Relaxed structures: Fe

The amount of Co in Fe was varied, by putting it in place of one Fe atom in cells of 27, 16 and 8 atoms. In each cell the atoms and the lattice relaxed.

Fe (Fm-3m), spin-polarized, relaxed in r2SCAN (our DFT code):
{"group": "Fm-3m", "cell": {"a": 3.647}, "sites": [["Fe", "4a", 0, 0, 0]]}

Fe (Fm-3m), spin-polarized, relaxed in OFR2 (VASP):
{"group": "Fm-3m", "cell": {"a": 3.59}, "sites": [["Fe", "4a", 0, 0, 0]]}

Fe (Fm-3m), spin-polarized, relaxed in r2SCAN+rVV10 (our DFT code):
{"group": "Fm-3m", "cell": {"a": 3.635}, "sites": [["Fe", "4a", 0, 0, 0]]}

Fe (Fm-3m), spin-polarized, relaxed in HSE06 (our DFT code):
{"group": "Fm-3m", "cell": {"a": 3.714}, "sites": [["Fe", "4a", 0, 0, 0]]}

Fe (Fm-3m), spin-polarized, relaxed in HISS (our DFT code):
{"group": "Fm-3m", "cell": {"a": 3.714}, "sites": [["Fe", "4a", 0, 0, 0]]}

Co substituting for Fe in Fe (Fm-3m), 3.7% Co, spin-polarized, relaxed in r2SCAN (our DFT code) (doubtful: differences from other cells or methods may come from unequal k-meshes, smearings or other settings):
{"group": "Fm-3m", "cell": {"a": 10.94}, "sites": [["Co", "4a", 0, 0, 0], ["Fe", "24e", 0, 0, 0.334], ["Fe", "32f", 0.1667, 0.1667, 0.3333], ["Fe", "48h", 0, 0.1663, 0.1663]]}

Co substituting for Fe in Fe (Fm-3m), 3.7% Co, spin-polarized, relaxed in PBEsol (our DFT code) (doubtful):
{"group": "Fm-3m", "cell": {"a": 10.226}, "sites": [["Co", "4a", 0, 0, 0], ["Fe", "24e", 0, 0, 0.3334], ["Fe", "32f", 0.1666, 0.1666, 0.3334], ["Fe", "48h", 0, 0.1671, 0.1671]]}

Co substituting for Fe in Fe (Fm-3m), 3.7% Co, spin-polarized, relaxed in OFR2 (VASP):
{"group": "Fm-3m", "cell": {"a": 10.766}, "sites": [["Co", "4a", 0, 0, 0], ["Fe", "24e", 0, 0, 0.3336], ["Fe", "32f", 0.1667, 0.1667, 0.3333], ["Fe", "48h", 0, 0.1661, 0.1661]]}

Co substituting for Fe in Fe (Fm-3m), 3.7% Co, spin-polarized, relaxed in r2SCAN+rVV10 (our DFT code):
{"group": "Fm-3m", "cell": {"a": 10.895}, "sites": [["Co", "4a", 0, 0, 0], ["Fe", "24e", 0, 0, 0.3338], ["Fe", "32f", 0.1667, 0.1667, 0.3333], ["Fe", "48h", 0, 0.1663, 0.1663]]}

Co substituting for Fe in Fe (Fm-3m), 3.7% Co, spin-polarized, relaxed in HSE06 (our DFT code):
{"group": "Fm-3m", "cell": {"a": 11.139}, "sites": [["Co", "4a", 0, 0, 0], ["Fe", "24e", 0, 0, 0.3337], ["Fe", "32f", 0.1662, 0.1662, 0.3338], ["Fe", "48h", 0, 0.1676, 0.1676]]}

Co substituting for Fe in Fe (Fm-3m), 6.25% Co, spin-polarized, relaxed in r2SCAN (our DFT code):
{"group": "Im-3m", "cell": {"a": 7.28}, "sites": [["Co", "2a", 0, 0, 0], ["Fe", "6b", 0, 0, 0.5], ["Fe", "24h", 0, 0.2493, 0.2493]]}

Co substituting for Fe in Fe (Fm-3m), 6.25% Co, spin-polarized, relaxed in PBEsol (our DFT code) (doubtful):
{"group": "Im-3m", "cell": {"a": 6.864}, "sites": [["Co", "2a", 0, 0, 0], ["Fe", "6b", 0, 0, 0.5], ["Fe", "24h", 0, 0.2503, 0.2503]]}

Co substituting for Fe in Fe (Fm-3m), 6.25% Co, spin-polarized, relaxed in OFR2 (VASP):
{"group": "Im-3m", "cell": {"a": 7.166}, "sites": [["Co", "2a", 0, 0, 0], ["Fe", "6b", 0, 0, 0.5], ["Fe", "24h", 0, 0.2491, 0.2491]]}

Co substituting for Fe in Fe (Fm-3m), 6.25% Co, spin-polarized, relaxed in r2SCAN+rVV10 (our DFT code):
{"group": "Im-3m", "cell": {"a": 7.255}, "sites": [["Co", "2a", 0, 0, 0], ["Fe", "6b", 0, 0, 0.5], ["Fe", "24h", 0, 0.2493, 0.2493]]}

Co substituting for Fe in Fe (Fm-3m), 6.25% Co, spin-polarized, relaxed in HSE06 (our DFT code):
{"group": "Im-3m", "cell": {"a": 7.399}, "sites": [["Co", "2a", 0, 0, 0], ["Fe", "6b", 0, 0, 0.5], ["Fe", "24h", 0, 0.2505, 0.2505]]}

Co substituting for Fe in Fe (Fm-3m), 6.25% Co, spin-polarized, relaxed in HISS (our DFT code) (doubtful: the run may have ended in a false, metastable or unconverged electronic or spin state):
{"group": "Im-3m", "cell": {"a": 7.49}, "sites": [["Co", "2a", 0, 0, 0], ["Fe", "6b", 0, 0, 0.5], ["Fe", "24h", 0, 0.2506, 0.2506]]}

Co substituting for Fe in Fe (Fm-3m), 12.5% Co, spin-polarized, relaxed in r2SCAN (our DFT code):
{"group": "Fm-3m", "cell": {"a": 7.254}, "sites": [["Co", "4a", 0, 0, 0], ["Fe", "4b", 0, 0, 0.5], ["Fe", "24d", 0, 0.25, 0.25]]}

Co substituting for Fe in Fe (Fm-3m), 12.5% Co, spin-polarized, relaxed in PBEsol (our DFT code) (doubtful):
{"group": "Fm-3m", "cell": {"a": 6.847}, "sites": [["Co", "4a", 0, 0, 0], ["Fe", "4b", 0, 0, 0.5], ["Fe", "24d", 0, 0.25, 0.25]]}

Co substituting for Fe in Fe (Fm-3m), 12.5% Co, spin-polarized, relaxed in OFR2 (VASP):
{"group": "Fm-3m", "cell": {"a": 7.146}, "sites": [["Co", "4a", 0, 0, 0], ["Fe", "4b", 0, 0, 0.5], ["Fe", "24d", 0, 0.25, 0.25]]}

Co substituting for Fe in Fe (Fm-3m), 12.5% Co, spin-polarized, relaxed in r2SCAN+rVV10 (our DFT code):
{"group": "Fm-3m", "cell": {"a": 7.23}, "sites": [["Co", "4a", 0, 0, 0], ["Fe", "4b", 0, 0, 0.5], ["Fe", "24d", 0, 0.25, 0.25]]}

Co substituting for Fe in Fe (Fm-3m), 12.5% Co, spin-polarized, relaxed in HSE06 (our DFT code):
{"group": "Fm-3m", "cell": {"a": 7.393}, "sites": [["Co", "4a", 0, 0, 0], ["Fe", "4b", 0, 0, 0.5], ["Fe", "24d", 0, 0.25, 0.25]]}

Co substituting for Fe in Fe (Fm-3m), 12.5% Co, spin-polarized, relaxed in HISS (our DFT code) (doubtful: the run may have ended in a false, metastable or unconverged electronic or spin state):
{"group": "Fm-3m", "cell": {"a": 7.46}, "sites": [["Co", "4a", 0, 0, 0], ["Fe", "4b", 0, 0, 0.5], ["Fe", "24d", 0, 0.25, 0.25]]}
